Computed properties of VW3CN3 (Cm)

VW3CN3 was built from TaW3CN3 (Cm; itself made from WN by substitution) by replacing Ta by V.

Method
We optimised the atoms and lattice with plane-wave PBEsol in VASP, keeping the symmetry. For comparison we relaxed it with the machine-learned potential PET-OMAD-S.

Computing times, on virtual CPUs of a shared server
Method | k-points | One run
PBEsol (VASP) | 12×7×12 | 3.2 min on 6 CPUs
PET-OMAD-S | n/a | under 1 s on 1 CPU
One run is the wall time to compute the 8-atom cell from scratch, at fixed geometry with those k-points, plus any analysis of its bands, orbitals and charges, which differs between methods.

The cell's proportions changed by 25% as it relaxed. The density of states is a broadened average over interpolated bands, and can be 20% or more from the value at the Fermi level itself. The formation energy's elemental references include diamond-cubic C.

Structure
data_VW3CN3
_symmetry_space_group_name_H-M 'Cm'
_symmetry_Int_Tables_number 8
_cell_length_a 11.938
_cell_length_b 2.948
_cell_length_c 5.097
_cell_angle_alpha 90
_cell_angle_beta 102.44
_cell_angle_gamma 90
loop_
_atom_site_label
_atom_site_fract_x
_atom_site_fract_y
_atom_site_fract_z
C1 0.794 0 0.3653
N1 0.4855 0 0.8998
N2 0.0105 0 0.3371
N3 0.2606 0 0.8577
V1 0.9712 0 0.673
W1 0.6593 0 0.9676
W2 0.1808 0 0.4614
W3 0.3881 0 0.1881

Stability
At 0 K, PET-OMAD-S finds no imaginary vibration in a supercell of 64 atoms.

Properties
Property | Method and value
Formation energy (eV/atom) | PBEsol gives −0.375, PET-OMAD-S gives −0.391
Volume per atom (Å³) | PBEsol gives 10.95, PET-OMAD-S gives 10.92
Bulk modulus (GPa) | PET-OMAD-S gives 293
Density of states at E_F (states/eV per atom) | PBEsol gives 0.42

It has no band gap in PBEsol, and the states at the Fermi level are mainly W d and V d.